Magnetic moments of TbCoNiP3 (I4/mmm)

The starting structure is that of ScNi2Si3 (I4/mmm), with Sc replaced by Tb, the Ni on one of its sites replaced by Co, and Si replaced by P.

Method
VASP relaxed the atoms and the lattice in PBE, with PBE PAW potentials (P, Co, Ni_pv, Tb_3), a 520 eV cutoff, Gaussian smearing of 0.1 eV and 7×7×7 k-points along the computed cell's own vectors. The spins are collinear and spin–orbit coupling is left out, so no moment has an orbital part. An atom's moment is the part within a sphere round it, so the atoms' moments needn't add up to the cell's.

Computing times, on virtual CPUs of a shared server
Method | k-points | Work | Runs | Total CPU time
PBE (VASP) | 7×7×7 | 1 cell of 12 atoms, relaxed | 8 | 2.2 h
A total includes any relaxation, mostly from another method's geometry, and further runs for band edges, spin states, other properties or references, whose cells and meshes can differ.

A machine-learned potential finds that the relaxed structure, once disturbed, distorts and gains about 12 meV per atom or more. The 4f electrons of Tb are frozen in the core, as in Tb³⁺, so no computed moment includes theirs. By Hund's rules the free ion has 9 μB, from spin and orbit together, and a crystal's field can lower that. The PBE formation energy is against the pure elements, each relaxed by the same method, and has no fitted corrections. In a test on known compounds, such values lay typically 0.05 eV per atom from measured enthalpies, and over 0.18 in one case of ten. It doesn't show whether the crystal is stable against other compounds.

Results
Property | Method and value
Net spin moment of the 12-atom cell, without the 4f electrons of Tb | PBE gives 0.00 μB
Formation energy | PBE gives −0.826 eV/atom
Volume | PBE gives 14.39 Å³ per atom

In PBE the state given has no atom with a moment of 0.1 μB or more, and no gap or one of under 0.1 eV. Its spins started with sizes of 2.5 μB on Co and 1.5 μB on Ni. The crystal was first relaxed from a start with parallel spins, and two other patterns of signs were then tried at that geometry. Both ended with much the same moments as the first. An order that wasn't tried may lie lower. The relaxation kept the symmetry of the atoms and their starting spins. Any distortions of under 0.02 Å were then averaged out.

Structure
The crystal is tetragonal (I4/mmm). Its 12-atom cell in POSCAR format:
TbCoNiP3
1.0
0 -3.9204 0
-3.9204 0 0
1.9602 -1.9602 -11.2336
P Co Ni Tb
6 2 2 2
Direct
0.4511 0.0489 0.0978
0.9511 0.5489 0.0978
0.5489 0.9511 0.9022
0.3067 0.6933 0.3867
0.6933 0.3067 0.6133
0.0489 0.4511 0.9022
0.4087 0.5913 0.1827
0.5913 0.4087 0.8173
0.25 0.25 0.5
0.75 0.75 0.5
0.8517 0.1483 0.2965
0.1483 0.8517 0.7035

Spin moments in μB, without the 4f electrons of Tb, in the same order of atoms:
PBE: 0.00 0.00 0.00 0.00 0.00 0.00 0.00 0.00 0.00 0.00 0.00 0.00